Relaxed structures: Zr2MoRh3

Biaxial strain was applied to Zr2MoRh3 in the (0001) plane. Positive strain is tensile. Indices refer to the conventional cell of the ordered crystal (R-3m). On the cubic axes of the simpler crystal in which Mo and Rh aren't told apart, (0001) is of the type {111}. The atoms and the rest of the lattice relaxed, so that the only stress is the imposed one.

Zr2MoRh3 (R-3m), -3% biaxial strain in the (0001) plane, relaxed in PBE (Quantum ESPRESSO):
{"group": "R-3m", "cell": {"a": 5.184, "c": 12.713}, "sites": [["Mo", "3a", 0, 0, 0], ["Rh", "9d", 0, 0.5, 0.5], ["Zr", "6c", 0, 0, 0.373]]}

Zr2MoRh3 (R-3m), -1.5% biaxial strain in the (0001) plane, relaxed in PBE (Quantum ESPRESSO):
{"group": "R-3m", "cell": {"a": 5.265, "c": 12.551}, "sites": [["Mo", "3a", 0, 0, 0], ["Rh", "9d", 0, 0.5, 0.5], ["Zr", "6c", 0, 0, 0.3726]]}

Zr2MoRh3 (R-3m), +1.5% biaxial strain in the (0001) plane, relaxed in PBE (Quantum ESPRESSO):
{"group": "R-3m", "cell": {"a": 5.425, "c": 12.255}, "sites": [["Mo", "3a", 0, 0, 0], ["Rh", "9d", 0, 0.5, 0.5], ["Zr", "6c", 0, 0, 0.372]]}

Zr2MoRh3 (R-3m), +3% biaxial strain in the (0001) plane, relaxed in PBE (Quantum ESPRESSO):
{"group": "R-3m", "cell": {"a": 5.505, "c": 12.123}, "sites": [["Mo", "3a", 0, 0, 0], ["Rh", "9d", 0, 0.5, 0.5], ["Zr", "6c", 0, 0, 0.3716]]}

Zr2MoRh3 (R-3m), +3% biaxial strain in the (0001) plane, other dimensions held, relaxed in PBE (Quantum ESPRESSO):
{"group": "R-3m", "cell": {"a": 5.505, "c": 12.397}, "sites": [["Mo", "3a", 0, 0, 0], ["Rh", "9d", 0, 0.5, 0.5], ["Zr", "6c", 0, 0, 0.3709]]}
